Monoclinic Pd3Cd3Bi2 from first principles

This crystal was modelled from Pd3Cd3Sb2 (Pm; itself made from Ag3Sn by substitution) by replacing Sb by Bi.

How was it computed?
VASP relaxed the cell in PBEsol, with PBE PAW potentials (Pd, Cd, Bi_d), a 450 eV cutoff, Gaussian smearing of 0.1 eV. A copy was also relaxed with the machine-learned potential PET-OMAD-S.

Computing times, on virtual CPUs of a shared server
Method | k-points | One run
PBEsol (VASP) | 8×9×6 | 2.7 min on 4 CPUs
revTPSS (VASP) | 8×9×6 | 4.8 min on 6 CPUs
PET-OMAD-S | n/a | under 1 s on 1 CPU
One run is the wall time to compute the 8-atom cell from scratch, at fixed geometry with those k-points, plus any analysis of its bands, orbitals and charges, which differs between methods.

A machine-learned potential finds that this structure, once disturbed, distorts and gains at least 9 meV per atom. The density of states is a broadened average over interpolated bands, and can be 20% or more from the value at the Fermi level itself.

Where are the atoms?
{"space_group": "Pm (No. 6)", "abc_angstrom": [5.51, 4.505, 6.807], "angles": [90, 106.7, 90], "sites": [["Pd", "1b", 0.8608, 0.5, 0.6967], ["Pd", "1a", 0.1535, 0, 0.2975], ["Pd", "1b", 0.8258, 0.5, 0.2244], ["Cd", "1b", 0.2838, 0.5, 0.0803], ["Cd", "1a", 0.6888, 0, 0.4188], ["Cd", "1a", 0.1529, 0, 0.782], ["Bi", "1a", 0.714, 0, 0.9569], ["Bi", "1b", 0.3204, 0.5, 0.5433]]}

What does the calculation predict?
Property | Method and value
Formation energy (eV/atom) | PBEsol gives −0.200, PET-OMAD-S gives −0.219
Volume per atom (Å³) | PBEsol gives 20.23, PET-OMAD-S gives 20.08
Bulk modulus (GPa) | PET-OMAD-S gives 84
Density of states at E_F (states/eV per atom) | PBEsol gives 0.44

It has no band gap in PBEsol. Local-orbital PBE in the program CP2K disagrees on the volume per atom, giving 21.93 Å³.

What is known of its stability?
At 0 K, PET-OMAD-S finds it unstable, with imaginary vibration in a supercell of 64 atoms (down to 33i cm⁻¹).